Relaxed structures: WMo2Ni2

Films of WMo2Ni2 with (100) faces were cut to different thicknesses. Each has the bulk's composition, and bare surfaces. Indices refer to the conventional cell of the ordered crystal (C2/m). The in-plane lattice was held at the bulk's, and all atoms relaxed.

The (100) surface of WMo2Ni2 (C2/m), 4.0 Å film, relaxed in PBE (VASP):
5
Lattice="6.6822 0 0 0 2.6335 0 0 0 15.8791" pbc="T T F"
Ni 0.493 0 6.779
Mo 2.77 1.317 6.986
W 5.26 1.317 7.94
Mo 1.067 1.317 8.893
Ni 3.345 0 9.101

The (100) surface of WMo2Ni2 (C2/m), 7.9 Å film, relaxed in PBE (VASP):
10
Lattice="6.6822 0 0 0 2.6335 0 0 0 19.842" pbc="T T F"
Mo 2.868 1.317 6.633
Ni 0.734 0 7.31
W 5.164 1.317 7.78
Ni 2.927 0 8.813
Mo 0.754 1.317 9.515
Mo 5.002 0 10.327
Ni 2.829 1.317 11.029
W 0.592 0 12.062
Ni 5.022 1.317 12.532
Mo 2.888 0 13.209

The (100) surface of WMo2Ni2 (C2/m), 11.9 Å film, relaxed in PBE (VASP):
15
Lattice="6.6822 0 0 0 2.6335 0 0 0 23.8049" pbc="T T F"
Mo 2.975 1.317 6.637
Ni 0.799 0 7.239
W 5.228 1.317 7.854
Ni 2.975 0 8.839
Mo 0.814 1.317 9.391
Mo 4.982 0 10.409
Ni 2.792 1.317 11.095
W 0.496 0 11.902
Ni 4.883 1.317 12.71
Mo 2.693 0 13.396
Mo 0.178 1.317 14.414
Ni 4.7 0 14.966
W 2.447 1.317 15.951
Ni 0.194 0 16.566
Mo 4.7 1.317 17.168
